Crystal record: Pd2Pt2SiGe3 (I4mm)

This crystal was built from NiSi (Pmmn) by replacing 75% of the Si by Ge in an ordered pattern, then replacing Ni by Pd, then replacing 50% of the Pd by Pt in an ordered pattern.

We optimised the atoms and lattice with plane-wave r2SCAN in VASP, keeping the symmetry. For comparison we relaxed it with PBE (VASP) and the machine-learned potential PET-OMAD-S.

Computing times, on virtual CPUs of a shared server
Method | k-points | One run
r2SCAN (VASP) | 8×8×8 | not given
r2SCAN (GPAW) | 8×8×8 | 3.4 min on 8 CPUs
PBE (VASP) | 8×8×8 | not given
rSCAN (GPAW) | 8×8×8 | 3.8 min on 8 CPUs
PET-OMAD-S | n/a | under 1 s on 1 CPU
One run is the wall time to compute the 8-atom cell from scratch, at fixed geometry with those k-points, plus any analysis of its bands, orbitals and charges, which differs between methods.

The density of states is a broadened average over interpolated bands, and can be 20% or more from the value at the Fermi level itself.

data_Pd2Pt2SiGe3
_symmetry_space_group_name_H-M 'I4mm'
_symmetry_Int_Tables_number 107
_cell_length_a 4.97
_cell_length_b 4.97
_cell_length_c 10.075
_cell_angle_alpha 90
_cell_angle_beta 90
_cell_angle_gamma 90
loop_
_atom_site_label
_atom_site_fract_x
_atom_site_fract_y
_atom_site_fract_z
Ge1 0 0.5 0.0836
Ge2 0 0 0.4165
Si1 0 0 0.9143
Pd1 0 0.5 0.3348
Pt1 0 0 0.159
Pt2 0 0 0.6732

Formation energy (eV/atom): r2SCAN gives −0.398, PBE gives −0.416, PET-OMAD-S gives −0.472
Volume per atom (Å³): r2SCAN gives 15.55, PBE gives 15.91, PET-OMAD-S gives 15.28
Bulk modulus (GPa): PET-OMAD-S gives 153
Density of states within 0.4 eV of E_F (states/eV per atom): r2SCAN gives 0.21, PBE gives 0.23

It has no band gap in r2SCAN.

At 0 K, PET-OMAD-S finds a vibration that is very soft or unstable. Its r2SCAN energy of mixing from Pd4SiGe3 and Pt4SiGe3 in the I4mm structure is +4 meV/atom.